Trigonal AgScSeTe from first principles

AgScSeTe was derived from CuGaSeTe (R3m) by replacing Ga by Sc, then replacing Cu by Ag.

How was it computed?
GPAW relaxed the cell in PBEsol, with GPAW's PBE PAW data sets, plane waves to 550 eV, Gaussian smearing of 0.02 eV. A copy was also relaxed with the machine-learned potential PET-OMat-S+D3(BJ) and LDA (VASP).

Computing times, on virtual CPUs of a shared AMD EPYC server
Method | k-points | One run
PBEsol (GPAW) | 7×7×7 | 2 min on 2 CPUs
LDA (VASP) | 7×7×7 | not given
PET-OMat-S+D3(BJ) | n/a | under 1 s on 1 CPU
One run is the wall time to compute the 4-atom cell from scratch, at fixed geometry with those k-points, plus any analysis of its bands, orbitals and charges, which differs between methods.

An atom moved by 0.9 Å as the cell relaxed, so its bonds may not be those that it was built with. A machine-learned potential finds that this structure, once disturbed, distorts and gains at least 52 meV per atom. Spin-orbit coupling is left out of the properties listed below, though the crystal holds Te.

What does the calculation predict?
Property | Method and value
Band gap (eV) | PBEsol gives 0.27, LDA gives 0.21
Formation energy (eV/atom) | PBEsol gives −0.798, PET-OMat-S+D3(BJ) gives −0.772, LDA gives −0.803
Volume per atom (Å³) | PBEsol gives 24.26, PET-OMat-S+D3(BJ) gives 24.46, LDA gives 23.64
Bulk modulus (GPa) | PBEsol gives 55

r2SCAN in the program VASP has no result, as it relaxes the crystal to another structure. SCAN+rVV10 in the program VASP has no result, as it relaxes the crystal to another structure.

What is known of its stability?
At 0 K, PBEsol finds no imaginary vibration at the zone centre, though PET-OMat-S+D3(BJ) finds almost no stiffness against one strain.

Where are the atoms?
data_AgScSeTe
_symmetry_space_group_name_H-M 'R3m'
_symmetry_Int_Tables_number 160
_cell_length_a 4.394
_cell_length_b 4.394
_cell_length_c 17.407
_cell_angle_alpha 90
_cell_angle_beta 90
_cell_angle_gamma 120
loop_
_atom_site_label
_atom_site_fract_x
_atom_site_fract_y
_atom_site_fract_z
Ag1 0 0 0.9854
Sc1 0 0 0.554
Se1 0 0 0.8369
Te1 0 0 0.3669